Relaxed structures: IrCoAl2

A uniaxial stress strained IrCoAl2 along [111]. Positive strain is tensile. The atoms and the rest of the lattice relaxed, so that the only stress is the imposed one.

IrCoAl2 (Fm-3m), -1% uniaxial strain along [111], relaxed in PBEsol (GPAW):
{"group": "R-3m", "cell": {"a": 4.145, "c": 10.028}, "sites": [["Al", "6c", 0, 0, 0.2494], ["Co", "3a", 0, 0, 0], ["Ir", "3b", 0, 0, 0.5]]}

IrCoAl2 (Fm-3m), +1% uniaxial strain along [111], relaxed in PBEsol (GPAW):
{"group": "R-3m", "cell": {"a": 4.125, "c": 10.23}, "sites": [["Al", "6c", 0, 0, 0.2506], ["Co", "3a", 0, 0, 0], ["Ir", "3b", 0, 0, 0.5]]}

IrCoAl2 (Fm-3m), +2% uniaxial strain along [111], relaxed in PBEsol (GPAW):
{"group": "R-3m", "cell": {"a": 4.115, "c": 10.332}, "sites": [["Al", "6c", 0, 0, 0.2512], ["Co", "3a", 0, 0, 0], ["Ir", "3b", 0, 0, 0.5]]}

IrCoAl2 (Fm-3m), +2% uniaxial strain along [111], other dimensions held, relaxed in PBEsol (GPAW):
{"group": "R-3m", "cell": {"a": 4.135, "c": 10.332}, "sites": [["Al", "6c", 0, 0, 0.2509], ["Co", "3a", 0, 0, 0], ["Ir", "3b", 0, 0, 0.5]]}
